Relaxed structures: Cs4HgCdTe2

One point defect at a time was put into strained Cs4HgCdTe2: Hg-on-Cd antisite; Te vacancy; Cd-on-Hg antisite. The perfect cell has 32 atoms. Its lattice was held, and the atoms relaxed.

Cs4HgCdTe2 (R-3m), under -2% of biaxial strain in the (0001) plane ({111} on the underlying cubic axes), relaxed in PBE (Quantum ESPRESSO):
{"group": "R-3m", "cell": {"a": 6.33, "c": 31.9}, "sites": [["Cd", "3b", 0, 0, 0.5], ["Cs", "6c", 0, 0, 0.1247], ["Cs", "6c", 0, 0, 0.3746], ["Hg", "3a", 0, 0, 0], ["Te", "6c", 0, 0, 0.2499]]}

A neutral Hg-on-Cd antisite in Cs4HgCdTe2 (R-3m), under -2% of biaxial strain in the (0001) plane ({111} on the underlying cubic axes), 32-atom cell, relaxed in PBE (Quantum ESPRESSO):
{"group": "R-3m", "cell": {"a": 12.659, "c": 31.9}, "sites": [["Cd", "9e", 0, 0.5, 0], ["Cs", "6c", 0, 0, 0.1253], ["Cs", "6c", 0, 0, 0.3753], ["Cs", "18h", 0.0002, 0.5001, 0.8746], ["Cs", "18h", 0.001, 0.5005, 0.6248], ["Hg", "3a", 0, 0, 0], ["Hg", "3b", 0, 0, 0.5], ["Hg", "9d", 0, 0.5, 0.5], ["Te", "6c", 0, 0, 0.2503], ["Te", "18h", 0.0001, 0.5001, 0.25]]}

A neutral Te vacancy in Cs4HgCdTe2 (R-3m), under -2% of biaxial strain in the (0001) plane ({111} on the underlying cubic axes), 32-atom cell, relaxed in PBE (Quantum ESPRESSO):
{"group": "R3m", "cell": {"a": 12.659, "c": 31.9}, "sites": [["Cd", "3a", 0, 0, 0.5011], ["Cd", "9b", 0.1703, 0.3407, 0.8348], ["Cs", "3a", 0, 0, 0.1194], ["Cs", "3a", 0, 0, 0.3801], ["Cs", "3a", 0, 0, 0.6271], ["Cs", "3a", 0, 0, 0.8739], ["Cs", "9b", 0.0038, 0.5019, 0.3748], ["Cs", "9b", 0.0099, 0.505, 0.6267], ["Cs", "9b", 0.1679, 0.3358, 0.4578], ["Cs", "9b", 0.1708, 0.3417, 0.2075], ["Hg", "3a", 0, 0, 0.9997], ["Hg", "9b", 0.0095, 0.5047, 0.9979], ["Te", "3a", 0, 0, 0.7505], ["Te", "9b", 0.0002, 0.5001, 0.2499], ["Te", "9b", 0.0004, 0.5002, 0.7501]]}

A neutral Cd-on-Hg antisite in Cs4HgCdTe2 (R-3m), under -2% of biaxial strain in the (0001) plane ({111} on the underlying cubic axes), 32-atom cell, relaxed in PBE (Quantum ESPRESSO):
{"group": "R-3m", "cell": {"a": 12.659, "c": 31.9}, "sites": [["Cd", "3a", 0, 0, 0], ["Cd", "3b", 0, 0, 0.5], ["Cd", "9d", 0, 0.5, 0.5], ["Cs", "6c", 0, 0, 0.1249], ["Cs", "6c", 0, 0, 0.3746], ["Cs", "18h", 0.0001, 0.5001, 0.1247], ["Cs", "18h", 0.001, 0.5005, 0.3747], ["Hg", "9e", 0, 0.5, 0], ["Te", "6c", 0, 0, 0.2498], ["Te", "18h", 0.0001, 0.5001, 0.75]]}
